Relaxed structures from a DFT study of Si on In's site in InAs (F-43m)

They can include metastable forms, forms that only their symmetry keeps from distorting, and reference structures, such as a clean host or a free molecule. Many lattices were held, and may come from another functional.

A supercell with the defect (32 As, 31 In and 1 Si atoms, charge +1), relaxed in r2SCAN:
64
Lattice="0 12.2627 0 -12.2627 0 0 0 0 12.2627" pbc="T T T"
In -6.132 -0.001 0
In -3.036 3.033 0.034
In -6.132 6.13 0.001
In -0.001 6.13 0.001
In -9.23 9.227 0.034
Si -0.001 12.261 0.001
As -10.862 1.401 1.399
As -1.399 10.864 1.399
As -4.609 1.534 1.533
As -7.69 4.573 1.52
As -1.533 4.609 1.532
As -10.729 7.654 1.532
As -4.571 7.692 1.52
As -7.653 10.73 1.532
In -3.035 0.033 3.035
In -0.034 3.033 3.035
In -12.23 9.227 3.035
In -9.229 12.229 3.035
In -6.142 3.069 3.07
In -9.195 6.122 3.07
In -3.07 6.14 3.07
In -6.123 9.193 3.07
As -7.69 1.522 4.571
As -1.532 1.534 4.608
As -10.741 4.573 4.571
As -4.598 4.6 4.598
As -7.663 7.665 4.598
As -1.52 7.692 4.571
As -10.728 10.73 4.608
As -4.571 10.743 4.571
In -6.132 -0.001 6.132
In -9.195 3.069 6.123
In -3.07 3.069 6.142
In -6.132 6.13 6.132
In -0.001 6.13 6.132
In -9.194 9.193 6.141
In -3.071 9.192 6.123
In -0.001 12.261 6.131
As -10.729 1.534 7.652
As -4.571 1.521 7.69
As -7.663 4.6 7.663
As -1.52 4.573 7.69
As -10.741 7.692 7.69
As -4.598 7.665 7.663
As -7.69 10.743 7.69
As -1.532 10.73 7.652
In -9.229 0.032 9.229
In -12.23 3.033 9.229
In -6.123 3.068 9.194
In -9.194 6.14 9.194
In -3.07 6.121 9.195
In -6.141 9.193 9.195
In -0.034 9.227 9.229
In -3.035 12.229 9.229
As -7.653 1.534 10.728
As -10.729 4.61 10.728
As -4.571 4.573 10.741
As -7.69 7.692 10.741
As -1.532 7.655 10.729
As -4.608 10.73 10.729
As -1.399 1.401 10.862
As -10.862 10.863 10.862
In -9.229 3.034 12.23
In -3.035 9.228 12.23

A supercell with the defect (108 As, 107 In and 1 Si atoms, charge +1), relaxed in r2SCAN:
216
Lattice="0 18.3941 0 -18.3941 0 0 0 0 18.3941" pbc="T T T"
In -12.248 0.001 -0.001
In -6.148 -0.001 0.001
Si 0.001 0.001 -0.001
In -3.03 3.029 0.037
In -9.196 3.067 -0.001
In -12.286 6.108 0.002
In 0 6.148 0
In -15.326 9.198 -0.001
In -9.196 9.196 -0.001
In -3.067 9.196 0
In -0.001 12.245 0.001
In -6.108 12.286 0.003
In -9.198 15.327 -0.001
In -15.365 15.364 0.037
As -16.998 1.396 1.397
As -1.395 16.999 1.395
As -10.727 1.534 1.534
As -4.611 1.529 1.532
As -13.837 4.556 1.526
As -7.661 4.597 1.53
As -1.531 4.611 1.531
As -16.859 7.667 1.534
As -10.741 7.652 1.525
As -4.598 7.661 1.531
As -13.796 10.732 1.53
As -7.653 10.741 1.525
As -1.536 10.726 1.536
As -16.865 13.782 1.532
As -10.732 13.795 1.529
As -4.557 13.836 1.527
As -13.784 16.864 1.53
As -7.668 16.858 1.535
In -3.03 0.034 3.03
In -0.037 3.029 3.03
In -18.36 15.364 3.03
In -15.365 18.357 3.03
In -9.198 0 3.067
In -12.269 3.061 3.061
In -6.137 3.071 3.072
In -15.333 6.125 3.06
In -9.199 6.13 3.062
In -3.072 6.137 3.074
In -12.262 9.194 3.061
In -6.132 9.198 3.062
In 0 9.196 3.067
In -15.322 12.257 3.072
In -9.195 12.262 3.062
In -3.063 12.267 3.063
In -12.256 15.322 3.07
In -6.125 15.332 3.062
As -13.839 1.526 4.556
As -7.663 1.529 4.598
As -1.532 1.529 4.612
As -16.869 4.556 4.556
As -10.735 4.593 4.594
As -4.601 4.599 4.601
As -13.801 7.659 4.593
As -7.666 7.664 4.596
As -1.53 7.661 4.599
As -16.865 10.732 4.598
As -10.73 10.729 4.595
As -4.595 10.732 4.595
As -13.794 13.794 4.599
As -7.66 13.8 4.594
As -1.527 13.836 4.557
As -16.865 16.862 4.611
As -10.733 16.864 4.598
As -4.557 16.868 4.557
In -12.287 0.004 6.107
In -0.001 -0.001 6.148
In -15.333 3.063 6.124
In -9.2 3.063 6.131
In -3.072 3.072 6.138
In -18.389 6.108 6.108
In -12.264 6.13 6.129
In -6.135 6.135 6.135
In -15.331 9.195 6.131
In -9.197 9.198 6.13
In -3.062 9.199 6.132
In -12.259 12.261 6.133
In -6.13 12.265 6.13
In -0.003 12.286 6.108
In -15.323 15.322 6.137
In -9.195 15.332 6.132
In -3.062 15.332 6.125
In -6.108 18.391 6.108
As -16.859 1.535 7.666
As -10.742 1.526 7.653
As -4.598 1.53 7.663
As -13.801 4.594 7.659
As -7.665 4.595 7.665
As -1.53 4.598 7.662
As -16.868 7.654 7.653
As -10.731 7.663 7.662
As -4.596 7.664 7.666
As -13.798 10.73 7.665
As -7.663 10.731 7.663
As -1.526 10.741 7.654
As -16.865 13.796 7.663
As -10.729 13.798 7.665
As -4.594 13.8 7.66
As -13.797 16.864 7.662
As -7.653 16.869 7.653
As -1.536 16.858 7.668
In -15.327 0.001 9.196
In -9.197 0.001 9.196
In -3.066 0 9.198
In -12.262 3.064 9.194
In -6.131 3.063 9.199
In 0.001 3.067 9.196
In -15.331 6.133 9.194
In -9.197 6.132 9.196
In -3.061 6.132 9.2
In -12.262 9.198 9.196
In -6.13 9.198 9.197
In 0.002 9.198 9.197
In -15.331 12.262 9.199
In -9.196 12.263 9.197
In -3.062 12.262 9.195
In -12.263 15.332 9.199
In -6.132 15.332 9.195
In 0 15.327 9.198
As -13.796 1.53 10.731
As -7.653 1.526 10.741
As -1.534 1.535 10.727
As -16.863 4.598 10.731
As -10.729 4.597 10.729
As -4.593 4.593 10.735
As -13.798 7.666 10.729
As -7.662 7.663 10.731
As -1.525 7.653 10.741
As -16.869 10.742 10.742
As -10.731 10.731 10.731
As -4.595 10.729 10.73
As -13.801 13.8 10.735
As -7.665 13.798 10.73
As -1.531 13.796 10.733
As -16.859 16.86 10.727
As -10.741 16.868 10.741
As -4.599 16.865 10.732
In 0.001 0.001 12.248
In -6.108 0.004 12.286
In -15.322 3.072 12.256
In -9.194 3.064 12.261
In -3.06 3.061 12.269
In -12.26 6.135 12.26
In -6.129 6.13 12.264
In -0.002 6.108 12.286
In -15.331 9.2 12.262
In -9.196 9.198 12.262
In -3.062 9.194 12.262
In -18.391 12.287 12.287
In -12.264 12.265 12.264
In -6.132 12.262 12.261
In -15.333 15.333 12.268
In -9.199 15.332 12.262
In -3.072 15.324 12.256
In -12.286 18.391 12.285
As -16.863 1.533 13.784
As -10.732 1.53 13.795
As -4.556 1.525 13.838
As -13.794 4.6 13.794
As -7.659 4.593 13.8
As -1.526 4.556 13.837
As -16.864 7.662 13.796
As -10.728 7.665 13.798
As -4.593 7.659 13.801
As -13.801 10.735 13.801
As -7.664 10.729 13.799
As -1.53 10.732 13.796
As -16.869 13.839 13.838
As -10.735 13.8 13.801
As -4.599 13.795 13.795
As -13.837 16.868 13.837
As -7.662 16.864 13.796
As -1.53 16.864 13.784
In -9.197 0 15.326
In -12.255 3.072 15.322
In -6.124 3.061 15.332
In -15.322 6.138 15.322
In -9.193 6.132 15.33
In -3.061 6.125 15.332
In -12.261 9.2 15.331
In -6.131 9.195 15.331
In 0 9.197 15.327
In -15.334 12.27 15.332
In -9.199 12.262 15.331
In -3.072 12.257 15.323
In -12.269 15.333 15.333
In -6.138 15.323 15.322
In -15.364 0.036 15.363
In -18.359 3.031 15.365
In -0.037 15.364 15.365
In -3.03 18.357 15.365
As -13.784 1.532 16.862
As -7.667 1.534 16.859
As -16.863 4.611 16.864
As -10.731 4.598 16.863
As -4.556 4.555 16.868
As -13.796 7.662 16.864
As -7.652 7.652 16.868
As -1.535 7.667 16.859
As -16.86 10.727 16.86
As -10.741 10.741 16.868
As -4.598 10.731 16.865
As -13.839 13.838 16.868
As -7.663 13.796 16.864
As -1.531 13.782 16.865
As -10.728 16.86 16.859
As -4.611 16.862 16.865
As -1.397 1.397 16.998
As -16.998 16.998 16.997
In -15.364 3.03 18.359
In -6.106 6.107 18.391
In -12.287 12.286 18.389
In -3.03 15.364 18.359

A supercell with the defect (32 As, 31 In and 1 Si atoms, charge +1), relaxed in HSE06 with r2SCAN's correction to the forces for the k-mesh:
64
Lattice="0 12.2189 0 -12.2189 0 0 0 0 12.2189" pbc="T T T"
In -6.11 -0.001 0.001
In -3.026 3.024 0.035
In -6.11 6.109 0
In -0.001 6.109 0.001
In -9.194 9.193 0.035
Si -0.001 12.217 0.001
As -10.819 1.4 1.398
As -1.399 10.82 1.399
As -4.593 1.529 1.528
As -7.662 4.557 1.514
As -1.528 4.593 1.527
As -10.69 7.627 1.527
As -4.555 7.664 1.514
As -7.625 10.691 1.527
In -3.026 0.035 3.025
In -0.035 3.024 3.025
In -12.184 9.194 3.025
In -9.194 12.184 3.025
In -6.121 3.059 3.06
In -9.161 6.099 3.06
In -3.06 6.119 3.059
In -6.1 9.159 3.059
As -7.662 1.516 4.556
As -1.527 1.529 4.592
As -10.703 4.557 4.555
As -4.582 4.583 4.582
As -7.635 7.637 4.582
As -1.515 7.664 4.555
As -10.689 10.691 4.592
As -4.555 10.704 4.555
In -6.11 0 6.109
In -9.162 3.058 6.1
In -3.059 3.059 6.121
In -6.11 6.108 6.111
In -0.001 6.109 6.109
In -9.159 9.159 6.121
In -3.06 9.159 6.099
In -0.001 12.217 6.109
As -10.691 1.528 7.625
As -7.636 4.582 7.636
As -4.582 7.637 7.636
As -1.528 10.691 7.625
As -4.555 1.516 7.662
As -1.514 4.557 7.662
As -10.702 7.663 7.662
As -7.661 10.705 7.662
In -9.195 0.034 9.194
In -12.185 3.024 9.194
In -6.1 3.057 9.161
In -9.161 6.118 9.161
In -3.059 6.098 9.161
In -6.12 9.159 9.161
In -0.035 9.193 9.194
In -3.025 12.184 9.194
As -7.626 1.528 10.69
As -10.691 4.593 10.69
As -4.556 4.556 10.703
As -1.527 7.627 10.69
As -7.662 7.663 10.703
As -4.592 10.692 10.69
As -1.398 1.399 10.819
As -10.819 10.82 10.819
In -9.194 3.024 12.185
In -3.025 9.194 12.184

A supercell with the defect (32 As, 31 In and 1 Si atoms, charge +1), relaxed in PBEsol with r2SCAN's correction to the forces for the k-mesh:
64
Lattice="0 12.2452 0 -12.2452 0 0 0 0 12.2452" pbc="T T T"
In -6.123 0.001 0
In -3.029 3.028 0.033
In -6.122 6.121 0.001
In 0 6.123 0
In -9.217 9.216 0.033
Si -0.001 12.244 0.001
As -10.844 1.401 1.4
As -1.4 10.845 1.4
As -4.603 1.532 1.532
As -7.68 4.566 1.518
As -1.531 4.605 1.53
As -10.713 7.642 1.531
As -4.564 7.68 1.517
As -7.64 10.714 1.531
In -3.029 0.032 3.029
In -0.034 3.028 3.028
In -12.213 9.216 3.029
In -9.217 12.212 3.029
In -6.134 3.065 3.067
In -9.181 6.112 3.066
In -3.066 6.132 3.067
In -6.113 9.178 3.066
As -7.679 1.517 4.565
As -1.532 1.533 4.603
As -10.727 4.565 4.564
As -4.593 4.593 4.592
As -7.653 7.653 4.592
As -1.516 7.68 4.565
As -10.713 10.714 4.603
As -4.565 10.727 4.565
In 0 0.001 6.122
In -9.18 3.066 6.112
In -3.067 3.065 6.134
In -6.123 6.123 6.123
In 0 6.121 6.123
In -9.181 9.178 6.133
In -3.066 9.178 6.113
In -6.123 12.243 6.124
As -10.713 1.533 7.64
As -1.531 10.715 7.64
As -4.565 1.517 7.679
As -7.652 4.593 7.652
As -1.518 4.566 7.68
As -10.727 7.68 7.68
As -4.592 7.653 7.653
As -7.68 10.726 7.68
In -9.216 0.032 9.216
In -12.213 3.029 9.216
In -6.113 3.065 9.179
In -9.18 6.132 9.18
In -3.067 6.112 9.181
In -6.134 9.178 9.182
In -0.033 9.217 9.216
In -3.029 12.211 9.217
As -7.641 1.533 10.712
As -10.713 4.605 10.712
As -4.565 4.565 10.727
As -1.531 7.642 10.712
As -7.679 7.679 10.728
As -4.603 10.714 10.713
As -1.4 1.401 10.844
As -10.844 10.845 10.844
In -9.216 3.029 12.213
In -3.029 9.216 12.212
